Relaxed structures: PdNiSb4

In PdNiSb4, a fraction x of the Ni atoms was replaced by Co. Every composition used one cell of 12 atoms with 2 of these sites, and the atoms and the lattice relaxed.

PdNiSb4 (P21/c), relaxed in PBEsol (VASP):
{"group": "P2_1/c", "cell": {"a": 6.344, "b": 6.339, "c": 6.334, "beta": 90.52}, "sites": [["Ni", "2a", 0, 0, 0], ["Pd", "2d", 0.5, 0, 0.5], ["Sb", "4e", 0.1225, 0.1353, 0.637], ["Sb", "4e", 0.3604, 0.625, 0.623]]}

PdNiSb4 (P21/c), relaxed in rVV10 (our DFT code):
{"group": "P2_1/c", "cell": {"a": 6.524, "b": 6.519, "c": 6.51, "beta": 90.68}, "sites": [["Ni", "2a", 0, 0, 0], ["Pd", "2d", 0.5, 0, 0.5], ["Sb", "4e", 0.121, 0.1337, 0.6356], ["Sb", "4e", 0.3614, 0.6236, 0.6209]]}

PdNiSb4 (P21/c), relaxed in GAM (VASP):
{"group": "P2_1/c", "cell": {"a": 6.534, "b": 6.508, "c": 6.483, "beta": 91.68}, "sites": [["Ni", "2a", 0, 0, 0], ["Pd", "2d", 0.5, 0, 0.5], ["Sb", "4e", 0.1167, 0.1378, 0.3689], ["Sb", "4e", 0.3553, 0.6212, 0.3749]]}

PdNiSb4 (P21/c), relaxed in r2SCAN+rVV10 (our DFT code):
{"group": "P2_1/c", "cell": {"a": 6.376, "b": 6.37, "c": 6.366, "beta": 90.41}, "sites": [["Ni", "2a", 0, 0, 0], ["Pd", "2d", 0.5, 0, 0.5], ["Sb", "4e", 0.121, 0.1337, 0.635], ["Sb", "4e", 0.362, 0.6233, 0.6219]]}

PdNiSb4 (P21/c), relaxed in HSE06 (our DFT code):
{"group": "P2_1/c", "cell": {"a": 6.363, "b": 6.36, "c": 6.354, "beta": 90.4}, "sites": [["Ni", "2a", 0, 0, 0], ["Pd", "2d", 0.5, 0, 0.5], ["Sb", "4e", 0.1214, 0.1335, 0.6347], ["Sb", "4e", 0.3623, 0.6238, 0.6222]]}

Pd2CoNiSb8 (P-1), relaxed in PBEsol (VASP):
{"group": "P-1", "cell": {"a": 6.284, "b": 6.342, "c": 6.357, "alpha": 89.76, "beta": 88.46, "gamma": 89.9}, "sites": [["Co", "1a", 0, 0, 0], ["Ni", "1e", 0.5, 0.5, 0], ["Pd", "1f", 0.5, 0, 0.5], ["Pd", "1g", 0, 0.5, 0.5], ["Sb", "2i", 0.1135, 0.8743, 0.6448], ["Sb", "2i", 0.136, 0.361, 0.8802], ["Sb", "2i", 0.3586, 0.8688, 0.1228], ["Sb", "2i", 0.3826, 0.374, 0.3591]]}

Pd2CoNiSb8 (P-1), relaxed in rVV10 (our DFT code):
{"group": "P-1", "cell": {"a": 6.466, "b": 6.516, "c": 6.526, "alpha": 89.79, "beta": 88.47, "gamma": 89.85}, "sites": [["Co", "1a", 0, 0, 0], ["Ni", "1e", 0.5, 0.5, 0], ["Pd", "1f", 0.5, 0, 0.5], ["Pd", "1g", 0, 0.5, 0.5], ["Sb", "2i", 0.1123, 0.8756, 0.6434], ["Sb", "2i", 0.1347, 0.3623, 0.8824], ["Sb", "2i", 0.3599, 0.8705, 0.1208], ["Sb", "2i", 0.3835, 0.3756, 0.3603]]}

Pd2CoNiSb8 (P-1), relaxed in GAM (VASP):
{"group": "P-1", "cell": {"a": 6.343, "b": 6.555, "c": 6.565, "alpha": 89.86, "beta": 89.27, "gamma": 89.71}, "sites": [["Co", "1a", 0, 0, 0], ["Ni", "1e", 0.5, 0.5, 0], ["Pd", "1f", 0.5, 0, 0.5], ["Pd", "1g", 0, 0.5, 0.5], ["Sb", "2i", 0.0988, 0.8708, 0.6527], ["Sb", "2i", 0.1309, 0.3577, 0.8862], ["Sb", "2i", 0.3624, 0.8711, 0.1211], ["Sb", "2i", 0.3909, 0.371, 0.3504]]}

Pd2CoNiSb8 (P-1), relaxed in r2SCAN+rVV10 (our DFT code):
{"group": "P-1", "cell": {"a": 6.319, "b": 6.376, "c": 6.384, "alpha": 89.81, "beta": 88.57, "gamma": 89.82}, "sites": [["Co", "1a", 0, 0, 0], ["Ni", "1e", 0.5, 0.5, 0], ["Pd", "1f", 0.5, 0, 0.5], ["Pd", "1g", 0, 0.5, 0.5], ["Sb", "2i", 0.1124, 0.8755, 0.6429], ["Sb", "2i", 0.1341, 0.3626, 0.8817], ["Sb", "2i", 0.3608, 0.8703, 0.1209], ["Sb", "2i", 0.3837, 0.3755, 0.3606]]}

Pd2CoNiSb8 (P-1), relaxed in HSE06 (our DFT code):
{"group": "P-1", "cell": {"a": 6.29, "b": 6.376, "c": 6.377, "alpha": 89.9, "beta": 88.45, "gamma": 89.66}, "sites": [["Co", "1a", 0, 0, 0], ["Ni", "1e", 0.5, 0.5, 0], ["Pd", "1f", 0.5, 0, 0.5], ["Pd", "1g", 0, 0.5, 0.5], ["Sb", "2i", 0.1102, 0.8737, 0.6423], ["Sb", "2i", 0.1336, 0.3629, 0.8809], ["Sb", "2i", 0.3618, 0.8709, 0.1217], ["Sb", "2i", 0.3857, 0.3746, 0.3599]]}

PdCoSb4 (P21/c), relaxed in PBEsol (VASP):
{"group": "P2_1/c", "cell": {"a": 6.331, "b": 6.331, "c": 6.287, "beta": 92.6}, "sites": [["Co", "2a", 0, 0, 0], ["Pd", "2d", 0.5, 0, 0.5], ["Sb", "4e", 0.1163, 0.1362, 0.6435], ["Sb", "4e", 0.3562, 0.6264, 0.6117]]}

PdCoSb4 (P21/c), relaxed in rVV10 (our DFT code):
{"group": "P2_1/c", "cell": {"a": 6.489, "b": 6.513, "c": 6.472, "beta": 92.6}, "sites": [["Co", "2a", 0, 0, 0], ["Pd", "2d", 0.5, 0, 0.5], ["Sb", "4e", 0.1129, 0.1353, 0.6422], ["Sb", "4e", 0.358, 0.6259, 0.6104]]}

PdCoSb4 (P21/c), relaxed in GAM (VASP):
{"group": "P2_1/c", "cell": {"a": 6.396, "b": 6.569, "c": 6.45, "beta": 92.02}, "sites": [["Co", "2a", 0, 0, 0], ["Pd", "2d", 0.5, 0, 0.5], ["Sb", "4e", 0.098, 0.1411, 0.6439], ["Sb", "4e", 0.3565, 0.6336, 0.6069]]}

PdCoSb4 (P21/c), relaxed in r2SCAN+rVV10 (our DFT code):
{"group": "P2_1/c", "cell": {"a": 6.354, "b": 6.373, "c": 6.325, "beta": 92.68}, "sites": [["Co", "2a", 0, 0, 0], ["Pd", "2d", 0.5, 0, 0.5], ["Sb", "4e", 0.1139, 0.1349, 0.6419], ["Sb", "4e", 0.3579, 0.6259, 0.6099]]}

PdCoSb4 (P21/c), relaxed in HSE06 (our DFT code):
{"group": "P2_1/c", "cell": {"a": 6.177, "b": 6.425, "c": 6.435, "beta": 94.05}, "sites": [["Co", "2a", 0, 0, 0], ["Pd", "2d", 0.5, 0, 0.5], ["Sb", "4e", 0.1023, 0.1385, 0.6465], ["Sb", "4e", 0.3706, 0.6303, 0.6144]]}
